Crystal record: Zr3Si3N8 (P-6)

This crystal was built from Ge3Si3N8 (P-6; itself made from Ge3N4 by substitution) by replacing Ge by Zr.

Method
VASP relaxed the cell in PBEsol, with PBE PAW potentials (N, Si, Zr_sv), a 520 eV cutoff, Gaussian smearing of 0.02 eV. That geometry also served for the hybrid HSE03 (VASP). A copy was also relaxed with the machine-learned potential PET-OMAD-S+D3(BJ).

Computing times, on virtual CPUs of a shared server
Method | k-points | One run
PBEsol (VASP) | 4×4×8 | 2.6 min on 1 CPU
r2SCAN (VASP) | 4×4×8 | 4.4 min on 2 CPUs
HSE03 (VASP) | 2×2×5 | 11 min on 4 CPUs
PET-OMAD-S+D3(BJ) | n/a | under 1 s on 1 CPU
One run is the wall time to compute the 14-atom cell from scratch, at fixed geometry with those k-points, plus any analysis of its bands, orbitals and charges, which differs between methods.

A machine-learned potential finds that this structure, once disturbed, distorts and gains at least 128 meV per atom.

Structure
The crystal is hexagonal (P-6). Its primitive cell in extended XYZ format, in Å:
14
Lattice="4.1675 -7.2183 0 4.1675 7.2183 0 0 0 3.146" pbc="T T T"
N 4.167 2.406 1.573
N 4.167 -2.406 0
N 5.466 -0.338 1.573
N 6.968 -2.137 0
N 3 -4.966 0
N 1.727 -2.316 1.573
N 2.534 -0.115 0
N 5.309 -4.564 1.573
Si 5.474 -1.246 0
Si 4.519 -4.118 0
Si 2.51 -1.854 0
Zr 6.055 1.699 1.573
Zr 3.836 4.395 1.573
Zr 2.611 1.125 1.573

Stability
At 0 K, PET-OMAD-S+D3(BJ) finds it unstable, with imaginary vibration at the zone centre (down to 257i cm⁻¹).

Properties
Method | Band gap (eV) | Formation energy (eV/atom) | Volume per atom (Å³) | Bulk modulus (GPa)
PBEsol | 2.04 | −1.209 | 13.52 | n/a
HSE03 | 3.00 | n/a | n/a | n/a
PET-OMAD-S+D3(BJ) | n/a | −1.247 | 13.02 | 72

In PBEsol the gap is nearly direct; the valence edge is mainly N p.